Computed properties of TaW3 (P4/nmm)

The starting structure is that of W (Im-3m), with 1/4 of the W replaced by Ta in one ordered arrangement.

VASP relaxed the cell in PBEsol, with PBE PAW potentials (Ta_pv, W_sv), a 450 eV cutoff, Gaussian smearing of 0.1 eV. A copy was also relaxed with the machine-learned potential PET-OMAD-S.

Computing times, on virtual CPUs of a shared server
Method | k-points | One run
PBEsol (VASP) | 12×12×3 | 1.9 min on 2 CPUs
PET-OMAD-S | n/a | under 1 s on 1 CPU
One run is the wall time to compute the 8-atom cell from scratch, at fixed geometry with those k-points, plus any analysis of its bands, orbitals and charges, which differs between methods.

The density of states is a broadened average over interpolated bands, and can be 20% or more from the value at the Fermi level itself.

The crystal is tetragonal (P4/nmm). Its primitive cell in extended XYZ format, in Å:
8
Lattice="3.1783 0 0 0 3.1783 0 0 0 12.7652" pbc="T T T"
Ta 1.589 0 2.41
Ta 0 1.589 10.355
W 1.589 0 8.723
W 0 1.589 7.18
W 1.589 0 5.585
W 0 1.589 4.042
W 0 1.589 0.768
W 1.589 0 11.997

At 0 K, PBEsol finds no imaginary vibration at the zone centre.

Formation energy (eV/atom): PBEsol gives −0.095, PET-OMAD-S gives −0.067
Bulk modulus (GPa): PBEsol gives 295, PET-OMAD-S gives 261
Density of states within 0.4 eV of E_F (states/eV per atom): PBEsol gives 0.37
Shear modulus (GPa): PBEsol gives 137, PET-OMAD-S gives 102